Relaxed structures: CuAlTe2

A uniaxial stress strained CuAlTe2 along [100]. Positive strain is tensile. The atoms and the rest of the lattice relaxed, so that the only stress is the imposed one.

CuAlTe2 (I-42d), -1.6% uniaxial strain along [100], relaxed in HSE06 (VASP):
{"group": "I2_12_12_1", "cell": {"a": 5.968, "b": 6.104, "c": 12.084}, "sites": [["Al", "4c", 0, 0.25, 0.1252], ["Cu", "4c", 0, 0.25, 0.6248], ["Te", "4a", 0.245, 0, 0.75], ["Te", "4b", 0.25, 0.4965, 0.5]]}

CuAlTe2 (I-42d), -1.6% uniaxial strain along [100], relaxed in PBEsol (VASP):
{"group": "I2_12_12_1", "cell": {"a": 5.905, "b": 6.036, "c": 12.029}, "sites": [["Al", "4c", 0, 0.25, 0.1251], ["Cu", "4c", 0, 0.25, 0.625], ["Te", "4a", 0.2369, 0, 0.75], ["Te", "4b", 0.25, 0.4878, 0.5]]}

CuAlTe2 (I-42d), -1.6% uniaxial strain along [100], relaxed in r2SCAN (VASP):
{"group": "I2_12_12_1", "cell": {"a": 5.946, "b": 6.075, "c": 12.077}, "sites": [["Al", "4c", 0, 0.25, 0.1251], ["Cu", "4c", 0, 0.25, 0.6249], ["Te", "4a", 0.2411, 0, 0.75], ["Te", "4b", 0.25, 0.4921, 0.5]]}

CuAlTe2 (I-42d), -0.8% uniaxial strain along [100], relaxed in HSE06 (VASP):
{"group": "I2_12_12_1", "cell": {"a": 6.017, "b": 6.087, "c": 12.048}, "sites": [["Al", "4c", 0, 0.25, 0.1251], ["Cu", "4c", 0, 0.25, 0.6249], ["Te", "4a", 0.2456, 0, 0.75], ["Te", "4b", 0.25, 0.4964, 0.5]]}

CuAlTe2 (I-42d), -0.8% uniaxial strain along [100], relaxed in PBEsol (VASP):
{"group": "I2_12_12_1", "cell": {"a": 5.953, "b": 6.018, "c": 11.991}, "sites": [["Al", "4c", 0, 0.25, 0.125], ["Cu", "4c", 0, 0.25, 0.625], ["Te", "4a", 0.2372, 0, 0.75], ["Te", "4b", 0.25, 0.4877, 0.5]]}

CuAlTe2 (I-42d), -0.8% uniaxial strain along [100], relaxed in r2SCAN (VASP):
{"group": "I2_12_12_1", "cell": {"a": 5.994, "b": 6.058, "c": 12.041}, "sites": [["Al", "4c", 0, 0.25, 0.1251], ["Cu", "4c", 0, 0.25, 0.625], ["Te", "4a", 0.2415, 0, 0.75], ["Te", "4b", 0.25, 0.492, 0.5]]}

CuAlTe2 (I-42d), +0.8% uniaxial strain along [100], relaxed in HSE06 (VASP):
{"group": "I2_12_12_1", "cell": {"a": 6.056, "b": 6.114, "c": 11.978}, "sites": [["Al", "4c", 0, 0.25, 0.1251], ["Cu", "4c", 0, 0.25, 0.6249], ["Te", "4a", 0.2461, 0.5, 0.75], ["Te", "4b", 0.25, 0.0032, 0.5]]}

CuAlTe2 (I-42d), +0.8% uniaxial strain along [100], relaxed in PBEsol (VASP):
{"group": "I2_12_12_1", "cell": {"a": 5.985, "b": 6.049, "c": 11.918}, "sites": [["Al", "4c", 0, 0.25, 0.1251], ["Cu", "4c", 0, 0.25, 0.625], ["Te", "4a", 0.2375, 0.5, 0.75], ["Te", "4b", 0.25, 0.012, 0.5]]}

CuAlTe2 (I-42d), +0.8% uniaxial strain along [100], relaxed in r2SCAN (VASP):
{"group": "I2_12_12_1", "cell": {"a": 6.026, "b": 6.091, "c": 11.969}, "sites": [["Al", "4c", 0, 0.25, 0.1251], ["Cu", "4c", 0, 0.25, 0.6249], ["Te", "4a", 0.2417, 0.5, 0.75], ["Te", "4b", 0.25, 0.0076, 0.5]]}

CuAlTe2 (I-42d), +1.6% uniaxial strain along [100], relaxed in HSE06 (VASP):
{"group": "I2_12_12_1", "cell": {"a": 6.041, "b": 6.162, "c": 11.943}, "sites": [["Al", "4c", 0, 0.25, 0.1252], ["Cu", "4c", 0, 0.25, 0.6248], ["Te", "4a", 0.2459, 0.5, 0.75], ["Te", "4b", 0.25, 0.0027, 0.5]]}

CuAlTe2 (I-42d), +1.6% uniaxial strain along [100], relaxed in PBEsol (VASP):
{"group": "I2_12_12_1", "cell": {"a": 5.968, "b": 6.097, "c": 11.881}, "sites": [["Al", "4c", 0, 0.25, 0.1251], ["Cu", "4c", 0, 0.25, 0.625], ["Te", "4a", 0.2373, 0.5, 0.75], ["Te", "4b", 0.25, 0.0116, 0.5]]}

CuAlTe2 (I-42d), +1.6% uniaxial strain along [100], relaxed in r2SCAN (VASP):
{"group": "I2_12_12_1", "cell": {"a": 6.01, "b": 6.139, "c": 11.933}, "sites": [["Al", "4c", 0, 0.25, 0.1252], ["Cu", "4c", 0, 0.25, 0.6249], ["Te", "4a", 0.2416, 0.5, 0.75], ["Te", "4b", 0.25, 0.0072, 0.5]]}

CuAlTe2 (I-42d), +1.6% uniaxial strain along [100], other dimensions held, relaxed in HSE06 (VASP):
{"group": "I2_12_12_1", "cell": {"a": 6.065, "b": 6.162, "c": 12.003}, "sites": [["Al", "4c", 0, 0.25, 0.1252], ["Cu", "4c", 0, 0.25, 0.6248], ["Te", "4a", 0.2464, 0.5, 0.75], ["Te", "4b", 0.25, 0.0025, 0.5]]}

CuAlTe2 (I-42d), +1.6% uniaxial strain along [100], other dimensions held, relaxed in PBEsol (VASP):
{"group": "I2_12_12_1", "cell": {"a": 6.001, "b": 6.097, "c": 11.954}, "sites": [["Al", "4c", 0, 0.25, 0.1251], ["Cu", "4c", 0, 0.25, 0.6249], ["Te", "4a", 0.2376, 0.5, 0.75], ["Te", "4b", 0.25, 0.0116, 0.5]]}

CuAlTe2 (I-42d), +1.6% uniaxial strain along [100], other dimensions held, relaxed in r2SCAN (VASP):
{"group": "I2_12_12_1", "cell": {"a": 6.042, "b": 6.139, "c": 12.004}, "sites": [["Al", "4c", 0, 0.25, 0.1251], ["Cu", "4c", 0, 0.25, 0.6249], ["Te", "4a", 0.2421, 0.5, 0.75], ["Te", "4b", 0.25, 0.007, 0.5]]}
